Crystal record: SiNiGe (P63/mmc)

SiNiGe was modelled from PtNiGe (P63/mmc; itself made from Ni2Si by substitution) by replacing Pt by Si.

PBEsol: plane-wave DFT (VASP), gave the structure
SevenNet-l3i5: machine-learned potential, relaxed for itself

Computing times, on virtual CPUs of a shared server
Method | k-points | One run
PBEsol (VASP) | 11×11×7 | 2.3 min on 1 CPU
SevenNet-l3i5 | n/a | 1.2 s on 1 CPU
One run is the wall time to compute the 6-atom cell from scratch, at fixed geometry with those k-points, plus any analysis of its bands, orbitals and charges, which differs between methods.

A machine-learned potential finds that this structure, once disturbed, distorts and gains at least 308 meV per atom. The density of states is a broadened average over interpolated bands, and can be 20% or more from the value at the Fermi level itself. The properties listed below are for a state with no moment on Ni.

The crystal is hexagonal (P63/mmc). Its primitive cell in POSCAR format:
SiNiGe
1.0
4.3113 0 0
-2.1557 3.7337 0
0 0 5.1116
Ni Ge Si
2 2 2
Direct
0.3333 0.6667 0.25
0.6667 0.3333 0.75
0.6667 0.3333 0.25
0.3333 0.6667 0.75
0 0 0.5
0 0 0

At 0 K, SevenNet-l3i5 finds it unstable, with imaginary vibration at the zone centre (down to 151i cm⁻¹). In PBEsol it is unstable against its elements.

Method | Formation energy (eV/atom) | Volume per atom (Å³) | Density of states at E_F (states/eV per atom)
PBEsol | 0.161 | 13.71 | 0.50
SevenNet-l3i5 | 0.201 | 13.94 | n/a

It has no band gap in PBEsol.